ZnSnSe (R3m)

ZnSnSe was derived from HgSnSe (R3m) by replacing Hg by Zn.

How was it computed?
Structure relaxed by PBEsol in the program GPAW. Relaxed separately: the machine-learned potential SevenNet-0 and r2SCAN (VASP).

Computing times, on virtual CPUs of a shared AMD EPYC server
Method | k-points | One run
PBEsol (GPAW) | 8×8×8 | 2.4 min on 2 CPUs
MVS (VASP) | 8×8×8 | not given
r2SCAN (VASP) | 8×8×8 | not given
HSE06 (VASP) | 5×5×5 | not given
SevenNet-0 | n/a | under 1 s on 1 CPU
One run is the wall time to compute the 3-atom cell from scratch, at fixed geometry with those k-points, plus any analysis of its bands, orbitals and charges, which differs between methods.

A machine-learned potential finds that this structure, once disturbed, distorts and gains at least 211 meV per atom.

Where are the atoms?
The crystal is trigonal (R3m). Its primitive cell in JSON:
{"lattice_angstrom": [[1.8272, 3.1648, 0.0], [-1.8272, 3.1648, 0.0], [0.0, -2.1099, 7.0418]], "species": ["Se", "Sn", "Zn"], "fractional": [[0.1195, 0.1195, 0.3585], [0.8686, 0.8686, 0.6057], [0.0009, 0.0009, 0.0027]]}

What is known of its stability?
At 0 K, SevenNet-0 finds almost no stiffness against one strain. In PBEsol it is unstable against its elements.

What does the calculation predict?
Band gap (eV): PBEsol gives 0.00, r2SCAN gives 0.65
Formation energy (eV/atom): PBEsol gives 0.173, SevenNet-0 gives −0.058, r2SCAN gives 0.161
Volume per atom (Å³): PBEsol gives 27.15, SevenNet-0 gives 29.65, r2SCAN gives 33.70
Harmonic-mean electron mass (m_e): r2SCAN gives 0.358
Harmonic-mean hole mass (m_e): r2SCAN gives 0.74

It has no band gap in PBEsol.